Relaxed structures: BaPb2F5I

In BaPb2F5I, one Pb atom in 8 (4-fold site) was replaced by Al, Sn or Bi. All runs used one cell of 36 atoms, in which the atoms and the lattice relaxed.

BaPb2F5I (P4/nmm), relaxed in r2SCAN:
{"group": "P4/nmm", "origin": 2, "cell": {"a": 6.05, "c": 10.005}, "sites": [["Ba", "2a", 0.25, 0.75, 0], ["F", "2c", 0.25, 0.25, 0.9656], ["F", "8j", 0.0141, 0.0141, 0.1778], ["I", "2b", 0.25, 0.75, 0.5], ["Pb", "2c", 0.25, 0.25, 0.3039], ["Pb", "2c", 0.25, 0.25, 0.7371]]}

Al substituting for Pb (4-fold site) in BaPb2F5I (P4/nmm), 1 in 8, relaxed in r2SCAN:
{"group": "I4mm", "cell": {"a": 8.534, "c": 19.641}, "sites": [["Al", "2a", 0, 0, 0.1629], ["Ba", "8c", 0.2384, 0.2384, 0.7523], ["F", "2a", 0, 0, 0.2508], ["F", "2a", 0, 0, 0.7638], ["F", "4b", 0, 0.5, 0.2295], ["F", "8d", 0, 0.2062, 0.1542], ["F", "8d", 0, 0.2382, 0.6569], ["F", "8d", 0, 0.2527, 0.3367], ["F", "8d", 0, 0.2569, 0.8409], ["I", "8c", 0.248, 0.248, 0.9989], ["Pb", "2a", 0, 0, 0.3928], ["Pb", "2a", 0, 0, 0.592], ["Pb", "2a", 0, 0, 0.8932], ["Pb", "4b", 0, 0.5, 0.1084], ["Pb", "4b", 0, 0.5, 0.4047]]}

Al substituting for Pb (4-fold site) in BaPb2F5I (P4/nmm), 1 in 8, relaxed in PBEsol:
{"group": "I4mm", "cell": {"a": 8.431, "c": 19.556}, "sites": [["Al", "2a", 0, 0, 0.1613], ["Ba", "8c", 0.2375, 0.2375, 0.7529], ["F", "2a", 0, 0, 0.2498], ["F", "2a", 0, 0, 0.7634], ["F", "4b", 0, 0.5, 0.2296], ["F", "8d", 0, 0.2091, 0.1523], ["F", "8d", 0, 0.2378, 0.6567], ["F", "8d", 0, 0.2531, 0.3372], ["F", "8d", 0, 0.2568, 0.8415], ["I", "8c", 0.2487, 0.2487, 0.9983], ["Pb", "2a", 0, 0, 0.3948], ["Pb", "2a", 0, 0, 0.5901], ["Pb", "2a", 0, 0, 0.8962], ["Pb", "4b", 0, 0.5, 0.1075], ["Pb", "4b", 0, 0.5, 0.4073]]}

Sn substituting for Pb (4-fold site) in BaPb2F5I (P4/nmm), 1 in 8, relaxed in r2SCAN:
{"group": "I4mm", "cell": {"a": 8.515, "c": 20.074}, "sites": [["Ba", "8c", 0.2482, 0.2482, 0.751], ["F", "2a", 0, 0, 0.2661], ["F", "2a", 0, 0, 0.7682], ["F", "4b", 0, 0.5, 0.2313], ["F", "8d", 0, 0.2287, 0.1605], ["F", "8d", 0, 0.2368, 0.6608], ["F", "8d", 0, 0.2635, 0.8395], ["F", "8d", 0, 0.2656, 0.338], ["I", "8c", 0.2458, 0.2458, 0.4987], ["Pb", "2a", 0, 0, 0.3814], ["Pb", "2a", 0, 0, 0.5963], ["Pb", "2a", 0, 0, 0.884], ["Pb", "4b", 0, 0.5, 0.1175], ["Pb", "4b", 0, 0.5, 0.4033], ["Sn", "2a", 0, 0, 0.1057]]}

Bi substituting for Pb (4-fold site) in BaPb2F5I (P4/nmm), 1 in 8, spin-polarized, relaxed in r2SCAN:
{"group": "I4mm", "cell": {"a": 8.664, "c": 19.455}, "sites": [["Ba", "8c", 0.247, 0.247, 0.7505], ["Bi", "2a", 0, 0, 0.1057], ["F", "2a", 0, 0, 0.2666], ["F", "2a", 0, 0, 0.7668], ["F", "4b", 0, 0.5, 0.2329], ["F", "8d", 0, 0.2373, 0.6605], ["F", "8d", 0, 0.2427, 0.1573], ["F", "8d", 0, 0.2626, 0.8401], ["F", "8d", 0, 0.2636, 0.3391], ["I", "8c", 0.2494, 0.2494, 0.0015], ["Pb", "2a", 0, 0, 0.3825], ["Pb", "2a", 0, 0, 0.5975], ["Pb", "2a", 0, 0, 0.8863], ["Pb", "4b", 0, 0.5, 0.1147], ["Pb", "4b", 0, 0.5, 0.4019]]}

Bi substituting for Pb (4-fold site) in BaPb2F5I (P4/nmm), 1 in 8, spin-polarized, relaxed in PBEsol:
{"group": "I4mm", "cell": {"a": 8.559, "c": 19.215}, "sites": [["Ba", "8c", 0.2469, 0.2469, 0.7503], ["Bi", "2a", 0, 0, 0.0975], ["F", "2a", 0, 0, 0.2659], ["F", "2a", 0, 0, 0.7662], ["F", "4b", 0, 0.5, 0.2327], ["F", "8d", 0, 0.2372, 0.6594], ["F", "8d", 0, 0.2384, 0.1563], ["F", "8d", 0, 0.2635, 0.8411], ["F", "8d", 0, 0.2636, 0.3405], ["I", "8c", 0.2467, 0.2467, 0.0028], ["Pb", "2a", 0, 0, 0.384], ["Pb", "2a", 0, 0, 0.5942], ["Pb", "2a", 0, 0, 0.8887], ["Pb", "4b", 0, 0.5, 0.1129], ["Pb", "4b", 0, 0.5, 0.4054]]}
